Computed properties of MgPbZnSnTe4 (P2/m)

MgPbZnSnTe4 was derived from Pb2CdSnTe4 (P2/m) by replacing 50% of the Pb by Mg in an ordered pattern, then replacing Cd by Zn.

r2SCAN: meta-GGA DFT (our DFT code), gave the structure
PBEsol: plane-wave DFT (our DFT code), relaxed for itself
PET-MAD-S 1.6: machine-learned potential, relaxed for itself

Computing times, on virtual CPUs of a shared AMD EPYC server
Method | k-points | One run
r2SCAN (our DFT code) | 5×9×5 | 2.6 min on 1 CPU
PBEsol (our DFT code) | 5×9×5 | 73 s on 1 CPU
revTPSS (VASP) | 5×9×5 | not given
HSE06 (VASP) | 3×5×3 | not given
PET-MAD-S 1.6 | n/a | under 1 s on 1 CPU
One run is the wall time to compute the 8-atom cell from scratch, at fixed geometry with those k-points, plus any analysis of its bands, orbitals and charges, which differs between methods.

A machine-learned potential finds that this structure, once disturbed, distorts and gains at least 17 meV per atom.

{"space_group": "P2/m (No. 10)", "abc_angstrom": [7.544, 4.324, 7.585], "angles": [90, 109.36, 90], "sites": [["Zn", "1e", 0.5, 0.5, 0], ["Sn", "1g", 0.5, 0, 0.5], ["Te", "2m", 0.731, 0, 0.2175], ["Te", "2n", 0.2481, 0.5, 0.2244], ["Mg", "1a", 0, 0, 0], ["Pb", "1f", 0, 0.5, 0.5]]}

At 0 K, r2SCAN finds it unstable, with imaginary vibration at the zone centre (down to 33i cm⁻¹), though PBEsol finds no imaginary vibration at the zone centre.

Property | Method and value
Formation energy (eV/atom) | r2SCAN gives −0.461, PBEsol gives −0.383, PET-MAD-S 1.6 gives −0.488
Volume per atom (Å³) | r2SCAN gives 29.18, PBEsol gives 28.13, PET-MAD-S 1.6 gives 29.13
Bulk modulus (GPa) | PBEsol gives 50, PET-MAD-S 1.6 gives 44
Shear modulus (GPa) | PBEsol gives 22, PET-MAD-S 1.6 gives 22

It has no band gap in r2SCAN. The hybrid revM06 in the program VASP has no result, as it ends with partly filled bands, in which exact exchange at long range can trap a run.